Relaxed structures: Ba6Pt2Au

In Ba6Pt2Au, one Ba atom in 18 was replaced by Sr, Y or La. All runs used one cell of 27 atoms, in which the atoms and the lattice relaxed.

Ba6Pt2Au (P-31m), relaxed in BEEF-vdW (VASP):
{"group": "P-31m", "cell": {"a": 8.146, "c": 7.627}, "sites": [["Au", "1a", 0, 0, 0], ["Ba", "6k", 0, 0.347, 0.7723], ["Pt", "2c", "1/3", "2/3", 0]]}

Ba6Pt2Au (P-31m), relaxed in HSE06 (our DFT code):
{"group": "P-31m", "cell": {"a": 8.075, "c": 7.682}, "sites": [["Au", "1a", 0, 0, 0], ["Ba", "6k", 0, 0.3476, 0.7779], ["Pt", "2c", "1/3", "2/3", 0]]}

Sr substituting for Ba in Ba6Pt2Au (P-31m), 1 in 18, relaxed in r2SCAN (our DFT code):
27
Lattice="-3.9917 -6.9352 -7.6315 3.9917 -6.9352 7.6315 -8.0337 0 7.6586" pbc="T T T"
Ba -2.619 -9.331 -1.715
Ba -6.799 -6.935 -1.677
Ba -2.619 -4.54 -1.715
Pt -4.008 -11.553 0.007
Pt -8.025 -9.23 0.032
Pt -0.002 -9.247 -0.006
Au -4.003 -6.935 0.008
Pt -8.025 -4.641 0.032
Pt -0.002 -4.624 -0.006
Pt -4.008 -2.317 0.007
Au -11.984 -6.935 0.069
Ba -1.378 -11.474 1.712
Ba -5.415 -9.327 1.722
Sr -9.24 -6.935 1.664
Ba -1.222 -6.935 1.71
Ba -5.415 -4.543 1.722
Ba -1.378 -2.396 1.712
Ba -2.641 -9.341 5.942
Ba -6.824 -6.935 5.927
Ba 1.226 -6.935 5.944
Ba -2.641 -4.529 5.942
Ba -6.641 -11.482 5.964
Ba -6.641 -2.389 5.964
Au -4.041 -6.935 7.645
Ba -1.25 -6.935 9.343
Ba -5.41 -9.365 9.359
Ba -5.41 -4.506 9.359

Sr substituting for Ba in Ba6Pt2Au (P-31m), 1 in 18, relaxed in PBEsol (our DFT code):
27
Lattice="-3.9308 -6.8173 -7.3732 3.9308 -6.8173 7.3732 -7.8837 0 7.385" pbc="T T T"
Ba -2.574 -9.167 -1.676
Ba -6.67 -6.817 -1.656
Ba -2.574 -4.468 -1.676
Pt -3.938 -11.358 0.003
Pt -7.881 -9.079 0.013
Pt -0.002 -9.091 -0.001
Au -11.78 -6.817 0.046
Au -3.935 -6.817 0.007
Pt -7.881 -4.556 0.013
Pt -0.002 -4.544 -0.001
Pt -3.938 -2.276 0.003
Sr -9.083 -6.817 1.615
Ba -1.354 -11.284 1.675
Ba -5.318 -9.167 1.678
Ba -1.208 -6.817 1.679
Ba -5.318 -4.467 1.678
Ba -1.354 -2.351 1.675
Ba -6.519 -11.287 5.722
Ba -2.586 -9.176 5.71
Ba -6.688 -6.817 5.699
Ba 1.22 -6.817 5.716
Ba -2.586 -4.459 5.71
Ba -6.519 -2.347 5.722
Au -3.96 -6.817 7.379
Ba -1.226 -6.817 9.044
Ba -5.304 -9.199 9.053
Ba -5.304 -4.436 9.053

Sr substituting for Ba in Ba6Pt2Au (P-31m), 1 in 18, relaxed in BEEF-vdW (VASP):
27
Lattice="-4.0546 -7.0342 -7.5918 4.0546 -7.0342 7.5918 -8.1402 0 7.6082" pbc="T T T"
Ba -2.652 -9.467 -1.748
Ba -6.896 -7.034 -1.718
Ba -2.652 -4.601 -1.748
Pt -4.064 -11.718 0.004
Pt -8.138 -9.362 0.023
Au -4.06 -7.034 0.005
Pt -8.138 -4.707 0.023
Pt -4.064 -2.351 0.004
Au -12.154 -7.034 0.061
Ba -1.404 -11.631 1.741
Ba -5.493 -9.465 1.747
Sr -9.363 -7.034 1.687
Ba -1.236 -7.034 1.742
Ba -5.493 -4.603 1.747
Ba -1.404 -2.438 1.741
Ba -6.916 -7.034 5.847
Ba -6.725 -11.641 5.881
Ba -2.669 -9.478 5.868
Ba 1.249 -7.034 5.873
Ba -2.669 -4.59 5.868
Ba -6.725 -2.428 5.881
Pt -8.142 -9.379 7.602
Au -4.093 -7.034 7.601
Pt -8.142 -4.69 7.602
Ba -5.484 -9.501 9.342
Ba -1.257 -7.034 9.331
Ba -5.484 -4.568 9.342

Sr substituting for Ba in Ba6Pt2Au (P-31m), 1 in 18, relaxed in HSE06 (our DFT code):
27
Lattice="-4.0171 -6.9736 -7.6422 4.0171 -6.9736 7.6422 -8.0749 0 7.6642" pbc="T T T"
Ba -2.629 -9.391 -1.712
Ba -6.843 -6.974 -1.681
Ba -2.629 -4.557 -1.712
Pt -4.031 -11.618 0.007
Pt -8.068 -9.285 0.025
Au -4.026 -6.974 0.008
Pt -8.068 -4.663 0.025
Pt -4.031 -2.329 0.007
Au -12.055 -6.974 0.063
Ba -1.392 -11.531 1.71
Ba -5.45 -9.386 1.719
Sr -9.28 -6.974 1.657
Ba -1.22 -6.974 1.709
Ba -5.45 -4.561 1.719
Ba -1.392 -2.417 1.71
Ba -2.647 -9.397 5.949
Ba -6.865 -6.974 5.937
Ba -2.647 -4.55 5.949
Ba -6.67 -11.539 5.969
Ba 1.227 -6.974 5.953
Ba -6.67 -2.409 5.969
Pt -8.076 -9.3 7.659
Au -4.06 -6.974 7.656
Pt -8.076 -4.647 7.659
Ba -5.441 -9.424 9.365
Ba -1.246 -6.974 9.353
Ba -5.441 -4.523 9.365

Y substituting for Ba in Ba6Pt2Au (P-31m), 1 in 18, relaxed in r2SCAN (our DFT code):
27
Lattice="-3.955 -6.8895 -7.5784 3.955 -6.8895 7.5784 -8.0603 0 7.659" pbc="T T T"
Ba -2.62 -9.266 -1.725
Ba -6.75 -6.889 -1.7
Ba -2.62 -4.513 -1.725
Pt -4.014 -11.461 0.045
Au -3.978 -6.889 0.016
Pt -4.014 -2.318 0.045
Pt -8.058 -9.048 0.109
Pt -8.058 -4.73 0.109
Au -11.854 -6.889 0.236
Y -9.158 -6.889 1.422
Ba -1.364 -11.393 1.727
Ba -1.204 -6.889 1.719
Ba -1.364 -2.386 1.727
Ba -5.414 -9.221 1.774
Ba -5.414 -4.558 1.774
Ba -6.884 -6.889 5.874
Ba -6.695 -11.434 5.961
Ba -2.677 -9.277 5.953
Ba 1.213 -6.889 5.961
Ba -2.677 -4.502 5.953
Ba -6.695 -2.345 5.961
Pt -8.069 -9.186 7.635
Au -4.112 -6.889 7.641
Pt -8.069 -4.593 7.635
Ba -1.302 -6.889 9.313
Ba -5.459 -9.349 9.355
Ba -5.459 -4.43 9.355

Y substituting for Ba in Ba6Pt2Au (P-31m), 1 in 18, relaxed in PBEsol (our DFT code):
27
Lattice="-3.9158 -6.7772 -7.3462 3.9158 -6.7772 7.3462 -7.8782 0 7.3709" pbc="T T T"
Ba -2.564 -9.101 -1.699
Ba -6.612 -6.777 -1.702
Ba -2.564 -4.453 -1.699
Pt -3.939 -11.272 0.026
Au -3.91 -6.777 0.01
Pt -3.939 -2.282 0.026
Pt -7.908 -8.916 0.054
Pt -7.908 -4.639 0.054
Au -11.659 -6.777 0.157
Y -9.018 -6.777 1.346
Ba -1.344 -11.207 1.687
Ba -5.321 -9.073 1.711
Ba -1.192 -6.777 1.692
Ba -5.321 -4.482 1.711
Ba -1.344 -2.348 1.687
Ba -6.7 -6.777 5.646
Ba -6.537 -11.241 5.704
Ba -2.591 -9.12 5.724
Ba 1.227 -6.777 5.746
Ba -2.591 -4.435 5.724
Ba -6.537 -2.313 5.704
Pt -7.882 -9.036 7.356
Au -3.993 -6.777 7.382
Pt -7.882 -4.519 7.356
Ba -5.324 -9.188 9.046
Ba -1.244 -6.777 9.026
Ba -5.324 -4.366 9.046

Y substituting for Ba in Ba6Pt2Au (P-31m), 1 in 18, relaxed in BEEF-vdW (VASP):
27
Lattice="-4.017 -6.9837 -7.535 4.017 -6.9837 7.535 -8.1633 0 7.6028" pbc="T T T"
Ba -2.651 -9.393 -1.765
Ba -2.651 -4.575 -1.765
Ba -6.849 -6.984 -1.733
Pt -4.07 -11.615 0.035
Au -4.031 -6.984 0.013
Pt -4.07 -2.352 0.035
Pt -8.17 -9.17 0.108
Pt -8.17 -4.797 0.108
Au -12.011 -6.984 0.255
Y -9.266 -6.984 1.436
Ba -1.399 -11.536 1.757
Ba -5.494 -9.353 1.797
Ba -1.216 -6.984 1.754
Ba -5.494 -4.615 1.797
Ba -1.399 -2.431 1.757
Ba -6.979 -6.984 5.779
Ba -6.772 -11.596 5.883
Ba -2.702 -9.408 5.867
Ba 1.249 -6.984 5.889
Ba -2.702 -4.559 5.867
Ba -6.772 -2.371 5.883
Pt -8.172 -9.312 7.577
Au -4.166 -6.984 7.58
Pt -8.172 -4.655 7.577
Ba -5.529 -9.475 9.33
Ba -1.311 -6.984 9.288
Ba -5.529 -4.492 9.33

Y substituting for Ba in Ba6Pt2Au (P-31m), 1 in 18, relaxed in HSE06 (our DFT code):
27
Lattice="-3.9797 -6.927 -7.6009 3.9797 -6.927 7.6009 -8.104 0 7.6782" pbc="T T T"
Ba -2.632 -9.326 -1.718
Ba -6.793 -6.927 -1.71
Ba -2.632 -4.528 -1.718
Pt -4.04 -11.525 0.045
Au -4.002 -6.927 0.018
Pt -4.04 -2.329 0.045
Pt -8.104 -9.095 0.1
Pt -8.104 -4.759 0.1
Au -11.917 -6.927 0.241
Y -9.19 -6.927 1.399
Ba -1.382 -11.448 1.727
Ba -1.2 -6.927 1.718
Ba -1.382 -2.406 1.727
Ba -5.453 -9.278 1.771
Ba -5.453 -4.576 1.771
Ba -6.927 -6.927 5.901
Ba -6.728 -11.493 5.98
Ba -2.683 -9.328 5.968
Ba 1.212 -6.927 5.983
Ba -2.683 -4.526 5.968
Ba -6.728 -2.361 5.98
Pt -8.111 -9.241 7.658
Au -4.134 -6.927 7.665
Pt -8.111 -4.613 7.658
Ba -1.3 -6.927 9.336
Ba -5.492 -9.412 9.377
Ba -5.492 -4.442 9.377

La substituting for Ba in Ba6Pt2Au (P-31m), 1 in 18, relaxed in r2SCAN (our DFT code):
27
Lattice="-3.9964 -6.9169 -7.6192 3.9964 -6.9169 7.6192 -8.0505 0 7.6506" pbc="T T T"
Ba -2.621 -9.301 -1.725
Ba -6.754 -6.917 -1.74
Ba -2.621 -4.532 -1.725
Pt -4.022 -11.51 0.024
Pt -0.008 -9.218 -0.012
Au -3.997 -6.917 0.006
Pt -0.008 -4.616 -0.012
Pt -4.022 -2.324 0.024
Pt -8.078 -9.098 0.075
Au -11.953 -6.917 0.111
Pt -8.078 -4.736 0.075
La -9.193 -6.917 1.448
Ba -1.374 -11.436 1.714
Ba -1.223 -6.917 1.721
Ba -1.374 -2.397 1.714
Ba -5.403 -9.278 1.753
Ba -5.403 -4.555 1.753
Ba -6.687 -11.455 5.942
Ba -6.845 -6.917 5.9
Ba -6.687 -2.379 5.942
Ba -2.646 -9.322 5.97
Ba 1.227 -6.917 5.964
Ba -2.646 -4.512 5.97
Au -4.067 -6.917 7.65
Ba -1.263 -6.917 9.332
Ba -5.451 -9.346 9.363
Ba -5.451 -4.487 9.363

La substituting for Ba in Ba6Pt2Au (P-31m), 1 in 18, relaxed in PBEsol (our DFT code):
27
Lattice="-3.9225 -6.7973 -7.3497 3.9225 -6.7973 7.3497 -7.911 0 7.3848" pbc="T T T"
Ba -2.576 -9.134 -1.687
Ba -6.629 -6.797 -1.7
Ba -2.576 -4.46 -1.687
Pt -3.95 -11.311 0.026
Pt -0.006 -9.059 -0.01
Au -3.928 -6.797 0.011
Pt -0.006 -4.535 -0.01
Pt -3.95 -2.283 0.026
Pt -7.931 -8.953 0.069
Au -11.747 -6.797 0.11
Pt -7.931 -4.642 0.069
La -9.043 -6.797 1.433
Ba -1.352 -11.238 1.681
Ba -5.305 -9.117 1.715
Ba -1.204 -6.797 1.688
Ba -5.305 -4.478 1.715
Ba -1.352 -2.356 1.681
Ba -6.573 -11.256 5.708
Ba -2.604 -9.154 5.735
Ba -6.725 -6.797 5.671
Ba 1.207 -6.797 5.734
Ba -2.604 -4.441 5.735
Ba -6.573 -2.339 5.708
Au -3.998 -6.797 7.381
Ba -1.248 -6.797 9.031
Ba -5.353 -9.176 9.059
Ba -5.353 -4.419 9.059

La substituting for Ba in Ba6Pt2Au (P-31m), 1 in 18, relaxed in BEEF-vdW (VASP):
27
Lattice="-4.0345 -7.0066 -7.5617 4.0345 -7.0066 7.5617 -8.1767 0 7.6186" pbc="T T T"
Ba -2.655 -9.426 -1.761
Ba -2.655 -4.588 -1.761
Ba -6.858 -7.007 -1.748
Pt -4.077 -11.655 0.031
Au -4.047 -7.007 0.009
Pt -4.077 -2.359 0.031
Pt -8.19 -9.212 0.105
Pt -8.19 -4.802 0.105
Au -12.118 -7.007 0.158
La -9.309 -7.007 1.511
Ba -1.228 -7.007 1.749
Ba -1.4 -11.573 1.751
Ba -5.477 -9.398 1.795
Ba -5.477 -4.615 1.795
Ba -1.4 -2.44 1.751
Ba -6.968 -7.007 5.818
Ba -6.791 -11.61 5.882
Ba -2.697 -9.449 5.893
Ba 1.227 -7.007 5.892
Ba -2.697 -4.564 5.893
Ba -6.791 -2.403 5.882
Pt -8.183 -9.339 7.6
Au -4.142 -7.007 7.597
Pt -8.183 -4.674 7.6
Ba -1.293 -7.007 9.313
Ba -5.538 -9.469 9.352
Ba -5.538 -4.544 9.352

La substituting for Ba in Ba6Pt2Au (P-31m), 1 in 18, relaxed in HSE06 (our DFT code):
27
Lattice="-4.0121 -6.9517 -7.6359 4.0121 -6.9517 7.6359 -8.0975 0 7.6753" pbc="T T T"
Ba -2.632 -9.358 -1.72
Ba -6.797 -6.952 -1.738
Ba -2.632 -4.545 -1.72
Pt -4.045 -11.568 0.029
Pt -0.007 -9.267 -0.011
Au -4.016 -6.952 0.01
Pt -0.007 -4.637 -0.011
Pt -4.045 -2.335 0.029
Pt -8.119 -9.143 0.074
Au -12.01 -6.952 0.127
Pt -8.119 -4.761 0.074
La -9.231 -6.952 1.451
Ba -1.388 -11.488 1.716
Ba -1.216 -6.952 1.719
Ba -1.388 -2.416 1.716
Ba -5.44 -9.329 1.756
Ba -5.44 -4.574 1.756
Ba -6.896 -6.952 5.923
Ba -6.723 -11.51 5.968
Ba -2.66 -9.373 5.988
Ba 1.219 -6.952 5.987
Ba -2.66 -4.53 5.988
Ba -6.723 -2.393 5.968
Au -4.094 -6.952 7.669
Ba -5.485 -9.405 9.385
Ba -1.268 -6.952 9.353
Ba -5.485 -4.498 9.385
